Relaxed structures: Ir5Al6

In Ir5Al6, every Ir atom was replaced by Ag or Pt. Each began in the structure of Ir5Al6, and the atoms and the lattice relaxed within its symmetry.

Ir5Al6 (Immm), relaxed in PBEsol (our DFT code):
{"group": "Immm", "cell": {"a": 4.228, "b": 5.837, "c": 12.659}, "sites": [["Al", "4h", 0, 0.2307, 0.5], ["Al", "8l", 0, 0.2604, 0.1615], ["Ir", "2a", 0, 0, 0], ["Ir", "4i", 0, 0, 0.3284], ["Ir", "4j", 0, 0.5, 0.3379]]}

Ir5Al6 (Immm), relaxed in TM (VASP):
{"group": "Immm", "cell": {"a": 4.219, "b": 5.834, "c": 12.624}, "sites": [["Al", "4h", 0, 0.2296, 0.5], ["Al", "8l", 0, 0.2616, 0.1607], ["Ir", "2a", 0, 0, 0], ["Ir", "4i", 0, 0, 0.3274], ["Ir", "4j", 0, 0.5, 0.3379]]}

Ag5Al6 (Immm), relaxed in TM (VASP):
{"group": "Immm", "cell": {"a": 4.204, "b": 7.065, "c": 12.407}, "sites": [["Ag", "2a", 0, 0, 0], ["Ag", "4i", 0, 0, 0.3258], ["Ag", "4j", 0, 0.5, 0.3366], ["Al", "4h", 0, 0.2199, 0.5], ["Al", "8l", 0, 0.2666, 0.1573]]}

Pt5Al6 (Immm), relaxed in TM (VASP):
{"group": "Immm", "cell": {"a": 4.173, "b": 6.304, "c": 12.436}, "sites": [["Al", "4h", 0, 0.2286, 0.5], ["Al", "8l", 0, 0.2622, 0.1589], ["Pt", "2a", 0, 0, 0], ["Pt", "4i", 0, 0, 0.3295], ["Pt", "4j", 0, 0.5, 0.3323]]}

Ag5Al6 (Immm), held on the lattice of Ir5Al6, relaxed in r2SCAN (our DFT code):
{"group": "Immm", "cell": {"a": 4.232, "b": 5.846, "c": 12.685}, "sites": [["Ag", "2a", 0, 0, 0], ["Ag", "4i", 0, 0, 0.3255], ["Ag", "4j", 0, 0.5, 0.334], ["Al", "4h", 0, 0.2248, 0.5], ["Al", "8l", 0, 0.2688, 0.153]]}

Ag5Al6 (Immm), held on the lattice of Ir5Al6, relaxed in PBEsol (our DFT code):
{"group": "Immm", "cell": {"a": 4.228, "b": 5.837, "c": 12.659}, "sites": [["Ag", "2a", 0, 0, 0], ["Ag", "4i", 0, 0, 0.3237], ["Ag", "4j", 0, 0.5, 0.3343], ["Al", "4h", 0, 0.2236, 0.5], ["Al", "8l", 0, 0.2697, 0.1523]]}

Ag5Al6 (Immm), held on the lattice of Ir5Al6, relaxed in TM (VASP):
{"group": "Immm", "cell": {"a": 4.219, "b": 5.834, "c": 12.624}, "sites": [["Ag", "2a", 0, 0, 0], ["Ag", "4i", 0, 0, 0.3207], ["Ag", "4j", 0, 0.5, 0.335], ["Al", "4h", 0, 0.221, 0.5], ["Al", "8l", 0, 0.2724, 0.1506]]}
